KNiS6I (P312)

The starting structure is that of NaNiO6I (P312), with O replaced by S and Na replaced by K.

PBEsol: plane-wave DFT (VASP), gave the structure
MACE-MPA-0: machine-learned potential, relaxed for itself

Computing times, on virtual CPUs of a shared server
Method | k-points | One run
PBEsol (VASP) | 6×6×4 | 2.7 min on 1 CPU
MACE-MPA-0 | n/a | under 1 s on 1 CPU
One run is the wall time to compute the 9-atom cell from scratch, at fixed geometry with those k-points, plus any analysis of its bands, orbitals and charges, which differs between methods.

A machine-learned potential finds that this structure, once disturbed, distorts and gains at least 305 meV per atom. The density of states is a broadened average over interpolated bands, and can be 20% or more from the value at the Fermi level itself. The properties listed below are for a state with no moment on Ni. The formation energy's elemental references include the I2 molecule and the S8 molecule.

The crystal is trigonal (P312). Its primitive cell in extended XYZ format, in Å:
9
Lattice="5.9806 0 0 -2.9903 5.1794 0 0 0 7.4531" pbc="T T T"
S 2.088 0.374 5.199
S 3.71 3.184 2.254
S 1.368 1.621 2.254
S 3.892 0.374 2.254
S 4.612 1.621 5.199
S 2.27 3.184 5.199
K 0 3.453 0
Ni 2.99 1.726 3.727
I 0 0 3.727

Property | Method and value
Formation energy (eV/atom) | PBEsol gives 0.078, MACE-MPA-0 gives 0.049
Volume per atom (Å³) | PBEsol gives 25.65, MACE-MPA-0 gives 31.72
Density of states at E_F (states/eV per atom) | PBEsol gives 0.60

It has no band gap in PBEsol, and the states at the Fermi level are mainly S p.

At 0 K, MACE-MPA-0 finds it unstable, with imaginary vibration at the zone centre (down to 163i cm⁻¹). In PBEsol it is unstable against its elements.